Relaxed structures: KH2MnPO5

Films of KH2MnPO5 with (100) faces were cut to different thicknesses. Each has the bulk's composition, and bare surfaces. The in-plane lattice was held at the bulk's, and all atoms relaxed.

KH2MnPO5 (Pmn21), spin-polarized, not the ground state, relaxed in PBEsol (Quantum ESPRESSO):
{"group": "Pmn2_1", "cell": {"a": 5.671, "b": 8.335, "c": 4.798}, "sites": [["H", "4b", 0.1396, 0.3053, 0.5588], ["K", "2a", 0, 0.0427, 0.9977], ["Mn", "2a", 0, 0.4781, 0.1016], ["O", "2a", 0, 0.2908, 0.4323], ["O", "2a", 0, 0.6804, 0.8511], ["O", "2a", 0, 0.9011, 0.4902], ["O", "4b", 0.22, 0.6386, 0.3926], ["P", "2a", 0, 0.7201, 0.538]]}

The (100) surface of KH2MnPO5 (Pmn21), 5.7 Å film, spin-polarized, not the ground state, relaxed in r2SCAN (VASP):
20
Lattice="8.3128 0 0 0 4.8411 0 0 0 18.3293" pbc="T T F"
H 3.354 4.801 6.749
O 5.289 0.354 6.868
O 2.583 0.398 7.162
K 0.251 2.41 7.575
O 7.574 0.049 8.021
Mn 4.305 1.818 7.962
P 6.098 4.601 8.038
H 2.395 4.722 7.969
O 5.857 3.088 8.156
O 2.886 2.866 9.005
O 5.427 0.446 9.324
O 2.456 0.668 10.174
P 2.215 2.18 10.291
O 0.738 2.469 10.308
H 5.918 2.302 10.36
Mn 4.008 4.238 10.367
K 8.062 4.831 10.754
O 5.73 2.818 11.167
O 3.024 2.774 11.461
H 4.959 2.38 11.58

The (100) surface of KH2MnPO5 (Pmn21), 5.7 Å film, spin-polarized, not the ground state, relaxed in PBEsol (Quantum ESPRESSO):
20
Lattice="8.3347 0 0 0 4.7983 0 0 0 18.3293" pbc="T T F"
H 3.535 4.791 6.749
O 5.305 0.426 6.849
O 2.669 0.303 7.155
K 0.261 2.416 7.583
H 2.549 4.498 7.942
O 7.602 0.082 8.016
Mn 4.307 1.831 7.98
P 6.114 4.595 8.016
O 5.863 3.074 8.097
O 2.897 2.871 9.001
O 5.438 0.472 9.328
O 2.472 0.674 10.232
P 2.22 2.195 10.313
O 0.733 2.481 10.313
Mn 4.028 4.23 10.349
H 5.786 2.099 10.387
K 8.074 0.017 10.747
O 5.665 2.702 11.174
O 3.03 2.825 11.481
H 4.8 2.392 11.581

The (100) surface of KH2MnPO5 (Pmn21), 8.5 Å film, spin-polarized, not the ground state, relaxed in r2SCAN (VASP):
30
Lattice="8.3128 0 0 0 4.8411 0 0 0 21.165" pbc="T T F"
O 5.014 0.436 6.656
H 3.242 4.829 6.911
O 2.469 0.306 7.439
K 0.125 2.45 7.535
O 7.384 0.087 7.675
P 5.903 4.641 7.739
O 5.676 3.123 7.802
Mn 4.129 1.867 7.956
H 2.455 4.593 8.244
O 5.32 0.45 9.078
O 2.943 2.873 9.338
H 5.891 2.16 9.809
K 7.879 0.006 10.583
O 2.551 0.702 10.583
P 2.242 2.198 10.583
O 0.758 2.468 10.583
O 5.921 2.756 10.583
Mn 4.248 4.299 10.583
H 5.891 2.16 11.356
O 2.943 2.873 11.827
O 5.32 0.45 12.087
H 2.455 4.593 12.921
Mn 4.129 1.867 13.209
O 5.676 3.123 13.363
P 5.903 4.641 13.426
O 7.384 0.087 13.49
K 0.125 2.45 13.63
O 2.469 0.306 13.726
H 3.242 4.829 14.254
O 5.014 0.436 14.509

The (100) surface of KH2MnPO5 (Pmn21), 8.5 Å film, spin-polarized, not the ground state, relaxed in PBEsol (Quantum ESPRESSO):
30
Lattice="8.3347 0 0 0 4.7983 0 0 0 21.165" pbc="T T F"
O 4.983 0.449 6.653
H 3.324 0.005 6.92
O 2.494 0.268 7.444
K 0.114 2.44 7.492
O 7.393 0.101 7.636
P 5.904 4.608 7.727
O 5.679 3.08 7.794
Mn 4.122 1.858 7.981
H 2.52 4.482 8.256
O 5.341 0.47 9.088
O 2.951 2.882 9.328
H 5.857 2.113 9.798
K 7.894 0.003 10.583
O 2.583 0.692 10.583
P 2.249 2.193 10.583
O 0.753 2.449 10.583
O 5.917 2.733 10.583
Mn 4.274 4.279 10.583
H 5.857 2.113 11.367
O 2.951 2.882 11.837
O 5.341 0.47 12.077
H 2.52 4.482 12.909
Mn 4.122 1.858 13.184
O 5.679 3.08 13.371
P 5.904 4.608 13.438
O 7.393 0.101 13.529
O 2.494 0.268 13.721
K 0.114 2.44 13.673
H 3.324 0.005 14.245
O 4.983 0.449 14.512

The (100) surface of KH2MnPO5 (Pmn21), 11.3 Å film, spin-polarized, not the ground state, relaxed in r2SCAN (VASP):
40
Lattice="8.3128 0 0 0 4.8411 0 0 0 24.0007" pbc="T T F"
O 5.463 0.283 6.825
H 3.628 4.829 6.85
O 2.861 0.361 7.341
K 0.526 2.357 7.494
P 6.336 4.534 7.944
O 7.812 4.837 7.864
Mn 4.548 1.764 8.081
O 6.14 3.009 8.081
H 2.76 4.611 8.117
O 3.219 2.978 9.152
O 5.735 0.367 9.259
H 6.317 2.496 9.972
O 2.861 0.805 10.344
O 0.988 2.494 10.307
P 2.482 2.284 10.356
K 8.24 0.053 10.632
Mn 4.478 4.356 10.672
O 6.159 2.798 10.891
H 5.891 2.017 11.423
O 3.089 2.981 11.633
O 5.224 0.56 12.368
H 2.422 4.437 12.578
O 2.154 0.377 13.109
Mn 3.834 1.936 13.329
K 0.073 2.473 13.369
P 5.831 4.705 13.644
O 7.324 0.074 13.694
O 5.452 3.226 13.656
H 1.996 0.075 14.028
O 2.578 2.787 14.742
O 5.094 0.557 14.849
O 2.172 0.589 15.92
H 5.552 2.191 15.884
Mn 3.765 4.184 15.92
P 1.977 2.114 16.056
O 0.501 2.416 16.137
K 7.787 4.778 16.507
O 5.452 2.781 16.66
H 4.685 2.408 17.151
O 2.849 2.703 17.175

The (100) surface of KH2MnPO5 (Pmn21), 11.3 Å film, spin-polarized, not the ground state, relaxed in PBEsol (Quantum ESPRESSO):
40
Lattice="8.3347 0 0 0 4.7983 0 0 0 24.0007" pbc="T T F"
O 5.43 0.245 6.809
H 3.721 4.793 6.86
O 2.898 0.321 7.355
K 0.5 2.3 7.495
O 7.798 4.756 7.847
P 6.31 4.463 7.939
Mn 4.5 1.718 8.132
O 6.113 2.926 8.113
H 2.83 4.464 8.119
O 3.173 2.998 9.116
O 5.717 0.359 9.262
H 6.249 2.534 9.91
O 0.96 2.471 10.32
O 2.906 0.833 10.362
P 2.47 2.307 10.353
K 8.231 0.053 10.593
Mn 4.502 4.363 10.715
O 6.136 2.817 10.87
H 5.881 2.009 11.411
O 3.072 3.039 11.633
O 5.262 0.64 12.368
H 2.454 4.408 12.59
O 2.199 0.418 13.131
Mn 3.833 1.964 13.286
K 0.103 2.452 13.408
O 5.429 3.233 13.639
P 5.865 4.706 13.648
O 7.375 0.072 13.681
H 2.086 0.135 14.091
O 2.617 2.759 14.739
O 5.161 0.599 14.884
O 2.222 0.527 15.888
H 5.505 2.065 15.882
Mn 3.834 4.118 15.869
P 2.025 2.064 16.061
O 0.536 2.357 16.154
K 7.835 4.699 16.506
O 5.437 2.72 16.645
H 4.614 2.394 17.14
O 2.905 2.644 17.191
